Relaxed structures: WRh2Al

In WRh2Al, every Rh atom was replaced by Cu or Pt. Each began in the structure of WRh2Al, and the atoms and the lattice relaxed within its symmetry.

WRh2Al (P4/mmm), relaxed in PBEsol (VASP):
{"group": "P4/mmm", "cell": {"a": 2.811, "c": 6.973}, "sites": [["Al", "1d", 0.5, 0.5, 0.5], ["Rh", "2g", 0, 0, 0.2678], ["W", "1c", 0.5, 0.5, 0]]}

WRh2Al (P4/mmm), relaxed in TM (VASP):
{"group": "P4/mmm", "cell": {"a": 2.82, "c": 6.984}, "sites": [["Al", "1d", 0.5, 0.5, 0.5], ["Rh", "2g", 0, 0, 0.2694], ["W", "1c", 0.5, 0.5, 0]]}

WRh2Al (P4/mmm), relaxed in AM05 (SIESTA):
{"group": "P4/mmm", "cell": {"a": 2.811, "c": 6.978}, "sites": [["Al", "1d", 0.5, 0.5, 0.5], ["Rh", "2g", 0, 0, 0.267], ["W", "1c", 0.5, 0.5, 0]]}

WCu2Al (P4/mmm), relaxed in PBEsol (VASP):
{"group": "P4/mmm", "cell": {"a": 2.765, "c": 6.815}, "sites": [["Al", "1d", 0.5, 0.5, 0.5], ["Cu", "2g", 0, 0, 0.2697], ["W", "1c", 0.5, 0.5, 0]]}

WCu2Al (P4/mmm), relaxed in LDA (ABINIT):
{"group": "P4/mmm", "cell": {"a": 2.743, "c": 6.698}, "sites": [["Al", "1d", 0.5, 0.5, 0.5], ["Cu", "2g", 0, 0, 0.2712], ["W", "1c", 0.5, 0.5, 0]]}

WCu2Al (P4/mmm), relaxed in TM (VASP):
{"group": "P4/mmm", "cell": {"a": 2.771, "c": 6.763}, "sites": [["Al", "1d", 0.5, 0.5, 0.5], ["Cu", "2g", 0, 0, 0.2718], ["W", "1c", 0.5, 0.5, 0]]}

WPt2Al (P4/mmm), relaxed in LDA (ABINIT):
{"group": "P4/mmm", "cell": {"a": 2.738, "c": 7.651}, "sites": [["Al", "1d", 0.5, 0.5, 0.5], ["Pt", "2g", 0, 0, 0.2613], ["W", "1c", 0.5, 0.5, 0]]}

WPt2Al (P4/mmm), relaxed in r2SCAN (VASP):
{"group": "P4/mmm", "cell": {"a": 2.764, "c": 7.756}, "sites": [["Al", "1d", 0.5, 0.5, 0.5], ["Pt", "2g", 0, 0, 0.2632], ["W", "1c", 0.5, 0.5, 0]]}

WPt2Al (P4/mmm), relaxed in TM (VASP):
{"group": "P4/mmm", "cell": {"a": 2.755, "c": 7.729}, "sites": [["Al", "1d", 0.5, 0.5, 0.5], ["Pt", "2g", 0, 0, 0.2622], ["W", "1c", 0.5, 0.5, 0]]}

WPt2Al (P4/mmm), relaxed in AM05 (SIESTA):
{"group": "P4/mmm", "cell": {"a": 2.755, "c": 7.71}, "sites": [["Al", "1d", 0.5, 0.5, 0.5], ["Pt", "2g", 0, 0, 0.26], ["W", "1c", 0.5, 0.5, 0]]}

WPt2Al (P4/mmm), held on the lattice of WRh2Al, relaxed in PBEsol (VASP):
{"group": "P4/mmm", "cell": {"a": 2.811, "c": 6.973}, "sites": [["Al", "1d", 0.5, 0.5, 0.5], ["Pt", "2g", 0, 0, 0.269], ["W", "1c", 0.5, 0.5, 0]]}

WPt2Al (P4/mmm), held on the lattice of WRh2Al, relaxed in LDA (ABINIT):
{"group": "P4/mmm", "cell": {"a": 2.79, "c": 6.916}, "sites": [["Al", "1d", 0.5, 0.5, 0.5], ["Pt", "2g", 0, 0, 0.27], ["W", "1c", 0.5, 0.5, 0]]}

WPt2Al (P4/mmm), held on the lattice of WRh2Al, relaxed in r2SCAN (VASP):
{"group": "P4/mmm", "cell": {"a": 2.825, "c": 6.98}, "sites": [["Al", "1d", 0.5, 0.5, 0.5], ["Pt", "2g", 0, 0, 0.2724], ["W", "1c", 0.5, 0.5, 0]]}

WPt2Al (P4/mmm), held on the lattice of WRh2Al, relaxed in TM (VASP):
{"group": "P4/mmm", "cell": {"a": 2.82, "c": 6.984}, "sites": [["Al", "1d", 0.5, 0.5, 0.5], ["Pt", "2g", 0, 0, 0.2711], ["W", "1c", 0.5, 0.5, 0]]}
